Relaxed structures: Ba2Nb2O7

Hydrostatic pressure was applied to Ba2Nb2O7. The atoms and the lattice relaxed at each pressure.

Ba2Nb2O7 (C2/m), relaxed in AM05 (VASP):
{"group": "C2/m", "cell": {"a": 7.919, "b": 10.522, "c": 5.471, "beta": 101.94}, "sites": [["Ba", "4g", 0, 0.3052, 0], ["Nb", "4i", 0.223, 0, 0.4119], ["O", "2c", 0, 0, 0.5], ["O", "4i", 0.1137, 0.5, 0.2978], ["O", "8j", 0.2387, 0.1428, 0.2273]]}

Ba2Nb2O7 (C2/m), relaxed in BEEF-vdW (VASP):
{"group": "C2/m", "cell": {"a": 8.149, "b": 10.603, "c": 5.498, "beta": 101.68}, "sites": [["Ba", "4g", 0, 0.3037, 0], ["Nb", "4i", 0.2203, 0, 0.4149], ["O", "2c", 0, 0, 0.5], ["O", "4i", 0.121, 0.5, 0.2956], ["O", "8j", 0.2396, 0.1423, 0.2312]]}

Ba2Nb2O7 (C2/m), at 4 GPa, relaxed in r2SCAN (our DFT code):
{"group": "C2/m", "cell": {"a": 8.128, "b": 8.26, "c": 5.542, "beta": 95.36}, "sites": [["Ba", "4g", 0, 0.2555, 0], ["Nb", "4i", 0.2399, 0, 0.4722], ["O", "2c", 0, 0, 0.5], ["O", "4i", 0.1216, 0.5, 0.2492], ["O", "8j", 0.2269, 0.3271, 0.7206]]}

Ba2Nb2O7 (C2/m), at 4 GPa, relaxed in PBEsol (our DFT code):
{"group": "C2/m", "cell": {"a": 8.084, "b": 8.069, "c": 5.51, "beta": 95.28}, "sites": [["Ba", "4g", 0, 0.2531, 0], ["Nb", "4i", 0.241, 0, 0.4742], ["O", "2c", 0, 0, 0.5], ["O", "4i", 0.1159, 0.5, 0.2497], ["O", "8j", 0.2265, 0.3235, 0.7215]]}

Ba2Nb2O7 (C2/m), at 4 GPa, relaxed in AM05 (VASP) (doubtful: it relaxed to a cell whose proportions differ from the given one's by over 8%):
{"group": "C2/m", "cell": {"a": 8.06, "b": 8.847, "c": 5.464, "beta": 96.65}, "sites": [["Ba", "4g", 0, 0.2723, 0], ["Nb", "4i", 0.2359, 0, 0.4567], ["O", "2c", 0, 0, 0.5], ["O", "4i", 0.12, 0.5, 0.2606], ["O", "8j", 0.2354, 0.3358, 0.7333]]}

Ba2Nb2O7 (C2/m), at 4 GPa, relaxed in BEEF-vdW (VASP) (doubtful: it relaxed to a cell whose proportions differ from the given one's by over 8%):
{"group": "C2/m", "cell": {"a": 8.183, "b": 9.247, "c": 5.471, "beta": 97.34}, "sites": [["Ba", "4g", 0, 0.2772, 0], ["Nb", "4i", 0.233, 0, 0.451], ["O", "2c", 0, 0, 0.5], ["O", "4i", 0.1244, 0.5, 0.263], ["O", "8j", 0.238, 0.341, 0.7366]]}

Ba2Nb2O7 (C2/m), at 4 GPa, relaxed in LDA (SIESTA) (doubtful: it relaxed to a cell whose proportions differ from the given one's by over 8%):
{"group": "C2/m", "cell": {"a": 8.087, "b": 7.344, "c": 5.521, "beta": 94.48}, "sites": [["Ba", "4g", 0, 0.2362, 0], ["Nb", "4i", 0.2456, 0, 0.4893], ["O", "2c", 0, 0, 0.5], ["O", "4i", 0.0968, 0.5, 0.2549], ["O", "8j", 0.2235, 0.3083, 0.7169]]}

Ba2Nb2O7 (C2/m), at 8 GPa, relaxed in r2SCAN (our DFT code):
{"group": "C2/m", "cell": {"a": 8.089, "b": 7.462, "c": 5.53, "beta": 94.48}, "sites": [["Ba", "4g", 0, 0.2364, 0], ["Nb", "4i", 0.2455, 0, 0.4872], ["O", "2c", 0, 0, 0.5], ["O", "4i", 0.1031, 0.5, 0.2515], ["O", "8j", 0.222, 0.3122, 0.716]]}

Ba2Nb2O7 (C2/m), at 8 GPa, relaxed in PBEsol (our DFT code):
{"group": "C2/m", "cell": {"a": 8.071, "b": 7.247, "c": 5.491, "beta": 94.43}, "sites": [["Ba", "4g", 0, 0.2347, 0], ["Nb", "4i", 0.2467, 0, 0.4899], ["O", "2c", 0, 0, 0.5], ["O", "4i", 0.0923, 0.5, 0.2587], ["O", "8j", 0.2235, 0.3066, 0.7183]]}

Ba2Nb2O7 (C2/m), at 8 GPa, relaxed in AM05 (VASP):
{"group": "C2/m", "cell": {"a": 8.064, "b": 7.397, "c": 5.498, "beta": 94.6}, "sites": [["Ba", "4g", 0, 0.2374, 0], ["Nb", "4i", 0.2451, 0, 0.4874], ["O", "2c", 0, 0, 0.5], ["O", "4i", 0.1002, 0.5, 0.2528], ["O", "8j", 0.2227, 0.3107, 0.7174]]}

Ba2Nb2O7 (C2/m), at 8 GPa, relaxed in BEEF-vdW (VASP):
{"group": "C2/m", "cell": {"a": 8.121, "b": 7.879, "c": 5.528, "beta": 94.95}, "sites": [["Ba", "4g", 0, 0.2434, 0], ["Nb", "4i", 0.243, 0, 0.4806], ["O", "2c", 0, 0, 0.5], ["O", "4i", 0.1163, 0.5, 0.2434], ["O", "8j", 0.2218, 0.3203, 0.7172]]}

Ba2Nb2O7 (C2/m), at 8 GPa, relaxed in HSE06 (our DFT code):
{"group": "C2/m", "cell": {"a": 8.04, "b": 7.674, "c": 5.519, "beta": 94.78}, "sites": [["Ba", "4g", 0, 0.2428, 0], ["Nb", "4i", 0.2437, 0, 0.4823], ["O", "2c", 0, 0, 0.5], ["O", "4i", 0.1119, 0.5, 0.2484], ["O", "8j", 0.2228, 0.3179, 0.7164]]}

Ba2Nb2O7 (C2/m), at 8 GPa, relaxed in LDA (SIESTA):
{"group": "C2/m", "cell": {"a": 8.042, "b": 6.98, "c": 5.486, "beta": 94.15}, "sites": [["Ba", "4g", 0, 0.2315, 0], ["Nb", "4i", 0.2496, 0, 0.4945], ["O", "2c", 0, 0, 0.5], ["O", "4i", 0.0771, 0.5, 0.2711], ["O", "8j", 0.2259, 0.2977, 0.7189]]}

Ba2Nb2O7 (C2/m), at 12 GPa, relaxed in r2SCAN (our DFT code):
{"group": "C2/m", "cell": {"a": 8.068, "b": 7.12, "c": 5.489, "beta": 94.16}, "sites": [["Ba", "4g", 0, 0.2317, 0], ["Nb", "4i", 0.2485, 0, 0.4919], ["O", "2c", 0, 0, 0.5], ["O", "4i", 0.086, 0.5, 0.2656], ["O", "8j", 0.2242, 0.3033, 0.7184]]}

Ba2Nb2O7 (C2/m), at 12 GPa, relaxed in PBEsol (our DFT code):
{"group": "C2/m", "cell": {"a": 8.032, "b": 6.956, "c": 5.452, "beta": 94.18}, "sites": [["Ba", "4g", 0, 0.231, 0], ["Nb", "4i", 0.2499, 0, 0.4942], ["O", "2c", 0, 0, 0.5], ["O", "4i", 0.0771, 0.5, 0.2709], ["O", "8j", 0.2256, 0.298, 0.7204]]}

Ba2Nb2O7 (C2/m), at 12 GPa, relaxed in AM05 (VASP):
{"group": "C2/m", "cell": {"a": 8.039, "b": 7.027, "c": 5.457, "beta": 94.27}, "sites": [["Ba", "4g", 0, 0.232, 0], ["Nb", "4i", 0.2485, 0, 0.4931], ["O", "2c", 0, 0, 0.5], ["O", "4i", 0.0823, 0.5, 0.2669], ["O", "8j", 0.2247, 0.3008, 0.7196]]}

Ba2Nb2O7 (C2/m), at 12 GPa, relaxed in BEEF-vdW (VASP):
{"group": "C2/m", "cell": {"a": 8.095, "b": 7.388, "c": 5.491, "beta": 94.38}, "sites": [["Ba", "4g", 0, 0.2331, 0], ["Nb", "4i", 0.2467, 0, 0.4882], ["O", "2c", 0, 0, 0.5], ["O", "4i", 0.0984, 0.5, 0.2531], ["O", "8j", 0.2217, 0.3101, 0.7181]]}

Ba2Nb2O7 (C2/m), at 12 GPa, relaxed in HSE06 (our DFT code):
{"group": "C2/m", "cell": {"a": 8.027, "b": 7.183, "c": 5.486, "beta": 94.33}, "sites": [["Ba", "4g", 0, 0.2338, 0], ["Nb", "4i", 0.2474, 0, 0.4903], ["O", "2c", 0, 0, 0.5], ["O", "4i", 0.0922, 0.5, 0.261], ["O", "8j", 0.2234, 0.3066, 0.7173]]}

Ba2Nb2O7 (C2/m), at 12 GPa, relaxed in LDA (SIESTA):
{"group": "C2/m", "cell": {"a": 7.976, "b": 6.794, "c": 5.458, "beta": 93.97}, "sites": [["Ba", "4g", 0, 0.2298, 0], ["Nb", "4i", 0.2473, 0.5, 0.5027], ["O", "2c", 0, 0, 0.5], ["O", "4i", 0.0656, 0.5, 0.2797], ["O", "8j", 0.2278, 0.2909, 0.7204]]}

Ba2Nb2O7 (C2/m), at 16 GPa, relaxed in r2SCAN (our DFT code):
{"group": "C2/m", "cell": {"a": 8.025, "b": 6.912, "c": 5.456, "beta": 94.0}, "sites": [["Ba", "4g", 0, 0.2298, 0], ["Nb", "4i", 0.249, 0.5, 0.5052], ["O", "2c", 0, 0, 0.5], ["O", "4i", 0.0747, 0.5, 0.2748], ["O", "8j", 0.226, 0.2969, 0.7203]]}

Ba2Nb2O7 (C2/m), at 16 GPa, relaxed in PBEsol (our DFT code):
{"group": "C2/m", "cell": {"a": 7.956, "b": 6.785, "c": 5.426, "beta": 93.95}, "sites": [["Ba", "4g", 0, 0.2294, 0], ["Nb", "4i", 0.2468, 0.5, 0.5037], ["O", "2c", 0, 0, 0.5], ["O", "4i", 0.0661, 0.5, 0.2786], ["O", "8j", 0.2276, 0.2916, 0.7218]]}

Ba2Nb2O7 (C2/m), at 16 GPa, relaxed in AM05 (VASP):
{"group": "C2/m", "cell": {"a": 7.976, "b": 6.827, "c": 5.427, "beta": 94.07}, "sites": [["Ba", "4g", 0, 0.2299, 0], ["Nb", "4i", 0.2484, 0.5, 0.5042], ["O", "2c", 0, 0, 0.5], ["O", "4i", 0.0704, 0.5, 0.2759], ["O", "8j", 0.2267, 0.2939, 0.7212]]}

Ba2Nb2O7 (C2/m), at 16 GPa, relaxed in BEEF-vdW (VASP):
{"group": "C2/m", "cell": {"a": 8.074, "b": 7.108, "c": 5.449, "beta": 94.11}, "sites": [["Ba", "4g", 0, 0.2297, 0], ["Nb", "4i", 0.2491, 0, 0.4917], ["O", "2c", 0, 0, 0.5], ["O", "4i", 0.0842, 0.5, 0.2653], ["O", "8j", 0.224, 0.3027, 0.7208]]}

Ba2Nb2O7 (C2/m), at 16 GPa, relaxed in HSE06 (our DFT code):
{"group": "C2/m", "cell": {"a": 7.995, "b": 6.936, "c": 5.449, "beta": 94.11}, "sites": [["Ba", "4g", 0, 0.2309, 0], ["Nb", "4i", 0.25, 0.5, 0.5058], ["O", "2c", 0, 0, 0.5], ["O", "4i", 0.0791, 0.5, 0.2714], ["O", "8j", 0.2254, 0.2992, 0.7191]]}

Ba2Nb2O7 (C2/m), at 16 GPa, relaxed in LDA (SIESTA):
{"group": "C2/m", "cell": {"a": 7.503, "b": 6.525, "c": 5.608, "beta": 90.77}, "sites": [["Ba", "4g", 0, 0.229, 0], ["Nb", "4i", 0.2223, 0.5, 0.5107], ["O", "2c", 0, 0, 0.5], ["O", "4i", 0.0163, 0.5, 0.2954], ["O", "8j", 0.2445, 0.2633, 0.7159]]}
